Orthorhombic Fe9NiSn2 from first principles

This crystal was built from Fe9PtSn2 (Cmmm; itself made from Fe3Sn by substitution) by replacing Pt by Ni.

VASP relaxed the cell in PBEsol, with PBE PAW potentials (Fe, Ni, Sn_d), a 450 eV cutoff, Gaussian smearing of 0.1 eV. A copy was also relaxed with the machine-learned potential MACE-MPA-0.

Computing times, on virtual CPUs of a shared server
Method | k-points | One run
PBEsol (VASP) | 6×6×8 | 2.6 min on 16 CPUs
MACE-MPA-0 | n/a | under 1 s on 1 CPU
One run is the wall time to compute the 12-atom cell from scratch, at fixed geometry with those k-points, plus any analysis of its bands, orbitals and charges, which differs between methods.

The density of states is a broadened average over interpolated bands, and can be 20% or more from the value at the Fermi level itself. Bulk Fe9NiSn2 was computed with parallel spins. At its relaxed geometry under PBEsol, one antiparallel start ends about 215 meV per magnetic atom higher, and no other order was tried.

The crystal is orthorhombic (Cmmm). Its primitive cell in JSON:
{"lattice_angstrom": [[2.6342, 0.0, 7.915], [2.6342, 0.0, -7.915], [0.0, 3.583, 0.0]], "species": ["Fe", "Fe", "Fe", "Fe", "Fe", "Fe", "Fe", "Fe", "Fe", "Sn", "Sn", "Ni"], "fractional": [[0.1584, 0.3137, 0.5], [0.6863, 0.8416, 0.5], [0.8369, 0.1631, 0.0], [0.5, 0.0, 0.5], [0.0, 0.5, 0.5], [0.1631, 0.8369, 0.0], [0.8416, 0.6863, 0.5], [0.3137, 0.1584, 0.5], [0.5, 0.5, 0.0], [0.3359, 0.6641, 0.0], [0.6641, 0.3359, 0.0], [0.0, 0.0, 0.0]]}

Property | PBEsol | MACE-MPA-0
Formation energy (eV/atom) | 0.075 | 0.106
Spin moment per atom (μB) | 1.78 | n/a
Volume per atom (Å³) | 12.45 | 13.18
Density of states within 0.4 eV of E_F (states/eV per atom) | 0.92 | n/a

It has no band gap in PBEsol, and the states at the Fermi level are mainly Fe d.

At 0 K, MACE-MPA-0 finds almost no stiffness against one strain. In PBEsol it is unstable against its elements.